Relaxed structures: Hf2TaMoSi2

Films of Hf2TaMoSi2 with (100) faces were cut to different thicknesses. Each has the bulk's composition, and bare surfaces. Indices refer to the conventional cell of the ordered crystal (Pmn21). The in-plane lattice was held at the bulk's, and all atoms relaxed.

The (100) surface of Hf2TaMoSi2 (Pmn21), 3.5 Å film, relaxed in r2SCAN:
12
Lattice="6.9443 0 0 0 8.306 0 0 0 14.7513" pbc="T T F"
Ta 1.131 0.475 6.43
Si 3.623 1.063 6.439
Si 0.091 3.125 6.351
Mo 4.607 3.585 6.532
Hf 1.217 5.652 6.748
Hf 4.796 6.865 6.813
Hf 2.148 2.712 7.938
Hf 5.727 1.499 8.004
Mo 2.337 7.738 8.22
Ta 5.813 4.628 8.322
Si 3.322 5.216 8.312
Si 6.853 7.278 8.4

The (100) surface of Hf2TaMoSi2 (Pmn21), 3.5 Å film, relaxed in PBEsol:
12
Lattice="6.9083 0 0 0 8.2645 0 0 0 14.7513" pbc="T T F"
Ta 1.11 0.479 6.434
Si 3.597 1.075 6.408
Si 0.086 3.09 6.371
Mo 4.564 3.582 6.548
Hf 1.239 5.598 6.751
Hf 4.753 6.838 6.805
Hf 2.155 2.706 7.946
Hf 5.67 1.465 8
Mo 2.345 7.714 8.204
Ta 5.799 4.611 8.317
Si 3.311 5.207 8.343
Si 6.823 7.222 8.38

The (100) surface of Hf2TaMoSi2 (Pmn21), 5.3 Å film, relaxed in r2SCAN:
18
Lattice="6.9443 0 0 0 8.306 0 0 0 16.5027" pbc="T T F"
Si 6.925 3.029 6.325
Si 3.46 1.181 6.373
Ta 0.979 0.59 6.539
Mo 4.434 3.505 6.629
Hf 1.356 5.569 6.644
Hf 4.77 6.92 6.683
Hf 5.47 1.449 8.251
Hf 1.987 2.731 8.251
Ta 6.122 4.667 8.251
Si 3.436 5.148 8.251
Si 6.895 7.247 8.251
Mo 2.656 7.771 8.251
Hf 4.77 6.92 9.82
Mo 4.434 3.505 9.874
Hf 1.356 5.569 9.859
Ta 0.979 0.59 9.964
Si 3.46 1.181 10.13
Si 6.925 3.029 10.178

The (100) surface of Hf2TaMoSi2 (Pmn21), 5.3 Å film, relaxed in PBEsol:
18
Lattice="6.9083 0 0 0 8.2645 0 0 0 16.5027" pbc="T T F"
Si 6.881 3.004 6.336
Si 3.45 1.184 6.383
Ta 0.968 0.581 6.566
Mo 4.398 3.503 6.648
Hf 1.356 5.533 6.643
Hf 4.748 6.886 6.683
Hf 5.442 1.428 8.251
Hf 1.976 2.729 8.251
Ta 6.098 4.644 8.251
Si 3.414 5.14 8.251
Si 6.864 7.195 8.251
Mo 2.653 7.732 8.251
Hf 4.748 6.886 9.82
Ta 0.968 0.581 9.937
Mo 4.398 3.503 9.854
Hf 1.356 5.533 9.86
Si 3.45 1.184 10.12
Si 6.881 3.004 10.167

The (100) surface of Hf2TaMoSi2 (Pmn21), 7.0 Å film, relaxed in r2SCAN:
24
Lattice="6.9443 0 0 0 8.306 0 0 0 18.254" pbc="T T F"
Si 3.469 1.147 6.4
Si 6.941 3.046 6.365
Ta 0.998 0.559 6.518
Mo 4.467 3.537 6.625
Hf 1.343 5.6 6.599
Hf 4.797 6.903 6.645
Hf 5.498 1.42 8.195
Hf 2.031 2.759 8.195
Si 3.448 5.222 8.213
Si 6.923 7.2 8.21
Mo 2.665 7.764 8.241
Ta 6.106 4.68 8.254
Ta 0.838 0.527 10
Si 3.496 1.069 10.041
Si 0.021 3.047 10.044
Mo 4.279 3.611 10.013
Hf 1.446 5.573 10.059
Hf 4.913 6.912 10.059
Hf 2.147 2.75 11.609
Mo 2.478 7.69 11.629
Hf 5.601 1.447 11.655
Ta 5.947 4.712 11.736
Si 3.475 5.3 11.854
Si 0.003 7.199 11.889

The (100) surface of Hf2TaMoSi2 (Pmn21), 7.0 Å film, relaxed in PBEsol:
24
Lattice="6.9083 0 0 0 8.2645 0 0 0 18.254" pbc="T T F"
Si 3.455 1.157 6.418
Si 6.89 3.019 6.383
Ta 0.985 0.553 6.532
Mo 4.417 3.545 6.647
Hf 1.356 5.552 6.61
Hf 4.761 6.867 6.653
Hf 5.478 1.401 8.201
Hf 2.021 2.75 8.201
Si 3.428 5.211 8.241
Si 6.89 7.153 8.208
Mo 2.654 7.727 8.248
Ta 6.079 4.653 8.264
Ta 0.829 0.52 9.99
Si 3.48 1.078 10.013
Si 0.018 3.021 10.046
Mo 4.255 3.595 10.006
Hf 1.43 5.533 10.053
Hf 4.887 6.882 10.053
Hf 5.552 1.419 11.644
Hf 2.147 2.735 11.601
Mo 2.491 7.677 11.607
Ta 5.923 4.685 11.722
Si 3.453 5.289 11.836
Si 0.018 7.151 11.871
